Relaxed structures: TiIr2Ga

In TiIr2Ga, every Ti atom was replaced by Zr, Hf or Ta. Each began in the structure of TiIr2Ga, and the atoms and the lattice relaxed within its symmetry.

TiIr2Ga (I4/mmm), relaxed in LDA (GPAW):
{"group": "I4/mmm", "cell": {"a": 4.019, "c": 6.86}, "sites": [["Ga", "2b", 0, 0, 0.5], ["Ir", "4d", 0, 0.5, 0.25], ["Ti", "2a", 0, 0, 0]]}

TiIr2Ga (I4/mmm), relaxed in MS0 (VASP):
{"group": "I4/mmm", "cell": {"a": 4.057, "c": 6.85}, "sites": [["Ga", "2b", 0, 0, 0.5], ["Ir", "4d", 0, 0.5, 0.25], ["Ti", "2a", 0, 0, 0]]}

ZrIr2Ga (I4/mmm), relaxed in PBEsol (our DFT code):
{"group": "I4/mmm", "cell": {"a": 4.162, "c": 7.182}, "sites": [["Ga", "2b", 0, 0, 0.5], ["Ir", "4d", 0, 0.5, 0.25], ["Zr", "2a", 0, 0, 0]]}

ZrIr2Ga (I4/mmm), relaxed in LDA (GPAW):
{"group": "I4/mmm", "cell": {"a": 4.127, "c": 7.139}, "sites": [["Ga", "2b", 0, 0, 0.5], ["Ir", "4d", 0, 0.5, 0.25], ["Zr", "2a", 0, 0, 0]]}

ZrIr2Ga (I4/mmm), relaxed in r2SCAN+SOC (our DFT code):
{"group": "I4/mmm", "cell": {"a": 4.191, "c": 7.197}, "sites": [["Ga", "2b", 0, 0, 0.5], ["Ir", "4d", 0, 0.5, 0.25], ["Zr", "2a", 0, 0, 0]]}

ZrIr2Ga (I4/mmm), relaxed in HSE06 (our DFT code):
{"group": "I4/mmm", "cell": {"a": 4.198, "c": 7.113}, "sites": [["Ga", "2b", 0, 0, 0.5], ["Ir", "4d", 0, 0.5, 0.25], ["Zr", "2a", 0, 0, 0]]}

ZrIr2Ga (I4/mmm), relaxed in HSE12s (our DFT code):
{"group": "I4/mmm", "cell": {"a": 4.194, "c": 7.09}, "sites": [["Ga", "2b", 0, 0, 0.5], ["Ir", "4d", 0, 0.5, 0.25], ["Zr", "2a", 0, 0, 0]]}

HfIr2Ga (I4/mmm), relaxed in PBEsol (our DFT code):
{"group": "I4/mmm", "cell": {"a": 4.16, "c": 7.11}, "sites": [["Ga", "2b", 0, 0, 0.5], ["Hf", "2a", 0, 0, 0], ["Ir", "4d", 0, 0.5, 0.25]]}

HfIr2Ga (I4/mmm), relaxed in LDA (GPAW):
{"group": "I4/mmm", "cell": {"a": 4.128, "c": 7.065}, "sites": [["Ga", "2b", 0, 0, 0.5], ["Hf", "2a", 0, 0, 0], ["Ir", "4d", 0, 0.5, 0.25]]}

HfIr2Ga (I4/mmm), relaxed in r2SCAN+SOC (our DFT code):
{"group": "I4/mmm", "cell": {"a": 4.182, "c": 7.118}, "sites": [["Ga", "2b", 0, 0, 0.5], ["Hf", "2a", 0, 0, 0], ["Ir", "4d", 0, 0.5, 0.25]]}

HfIr2Ga (I4/mmm), relaxed in MS0 (VASP):
{"group": "I4/mmm", "cell": {"a": 4.145, "c": 7.088}, "sites": [["Ga", "2b", 0, 0, 0.5], ["Hf", "2a", 0, 0, 0], ["Ir", "4d", 0, 0.5, 0.25]]}

HfIr2Ga (I4/mmm), relaxed in HSE06 (our DFT code):
{"group": "I4/mmm", "cell": {"a": 4.192, "c": 7.072}, "sites": [["Ga", "2b", 0, 0, 0.5], ["Hf", "2a", 0, 0, 0], ["Ir", "4d", 0, 0.5, 0.25]]}

HfIr2Ga (I4/mmm), relaxed in HSE12s (our DFT code):
{"group": "I4/mmm", "cell": {"a": 4.188, "c": 7.052}, "sites": [["Ga", "2b", 0, 0, 0.5], ["Hf", "2a", 0, 0, 0], ["Ir", "4d", 0, 0.5, 0.25]]}

TaIr2Ga (I4/mmm), relaxed in LDA (GPAW):
{"group": "I4/mmm", "cell": {"a": 3.97, "c": 7.37}, "sites": [["Ga", "2b", 0, 0, 0.5], ["Ir", "4d", 0, 0.5, 0.25], ["Ta", "2a", 0, 0, 0]]}

TaIr2Ga (I4/mmm), relaxed in r2SCAN+SOC (our DFT code):
{"group": "I4/mmm", "cell": {"a": 4.018, "c": 7.419}, "sites": [["Ga", "2b", 0, 0, 0.5], ["Ir", "4d", 0, 0.5, 0.25], ["Ta", "2a", 0, 0, 0]]}

TaIr2Ga (I4/mmm), relaxed in HSE06 (our DFT code):
{"group": "I4/mmm", "cell": {"a": 4.021, "c": 7.372}, "sites": [["Ga", "2b", 0, 0, 0.5], ["Ir", "4d", 0, 0.5, 0.25], ["Ta", "2a", 0, 0, 0]]}

TaIr2Ga (I4/mmm), relaxed in HSE12s (our DFT code):
{"group": "I4/mmm", "cell": {"a": 4.017, "c": 7.346}, "sites": [["Ga", "2b", 0, 0, 0.5], ["Ir", "4d", 0, 0.5, 0.25], ["Ta", "2a", 0, 0, 0]]}

ZrIr2Ga (I4/mmm), held on the lattice of TiIr2Ga, relaxed in r2SCAN (our DFT code):
{"group": "I4/mmm", "cell": {"a": 4.077, "c": 6.885}, "sites": [["Ga", "2b", 0, 0, 0.5], ["Ir", "4d", 0, 0.5, 0.25], ["Zr", "2a", 0, 0, 0]]}

ZrIr2Ga (I4/mmm), held on the lattice of TiIr2Ga, relaxed in PBEsol (our DFT code):
{"group": "I4/mmm", "cell": {"a": 4.049, "c": 6.895}, "sites": [["Ga", "2b", 0, 0, 0.5], ["Ir", "4d", 0, 0.5, 0.25], ["Zr", "2a", 0, 0, 0]]}

ZrIr2Ga (I4/mmm), held on the lattice of TiIr2Ga, relaxed in LDA (GPAW):
{"group": "I4/mmm", "cell": {"a": 4.019, "c": 6.86}, "sites": [["Ga", "2b", 0, 0, 0.5], ["Ir", "4d", 0, 0.5, 0.25], ["Zr", "2a", 0, 0, 0]]}

ZrIr2Ga (I4/mmm), held on the lattice of TiIr2Ga, relaxed in r2SCAN+SOC (our DFT code):
{"group": "I4/mmm", "cell": {"a": 4.072, "c": 6.902}, "sites": [["Ga", "2b", 0, 0, 0.5], ["Ir", "4d", 0, 0.5, 0.25], ["Zr", "2a", 0, 0, 0]]}

ZrIr2Ga (I4/mmm), held on the lattice of TiIr2Ga, relaxed in HSE06 (our DFT code):
{"group": "I4/mmm", "cell": {"a": 4.076, "c": 6.837}, "sites": [["Ga", "2b", 0, 0, 0.5], ["Ir", "4d", 0, 0.5, 0.25], ["Zr", "2a", 0, 0, 0]]}

ZrIr2Ga (I4/mmm), held on the lattice of TiIr2Ga, relaxed in HSE12s (our DFT code):
{"group": "I4/mmm", "cell": {"a": 4.071, "c": 6.808}, "sites": [["Ga", "2b", 0, 0, 0.5], ["Ir", "4d", 0, 0.5, 0.25], ["Zr", "2a", 0, 0, 0]]}
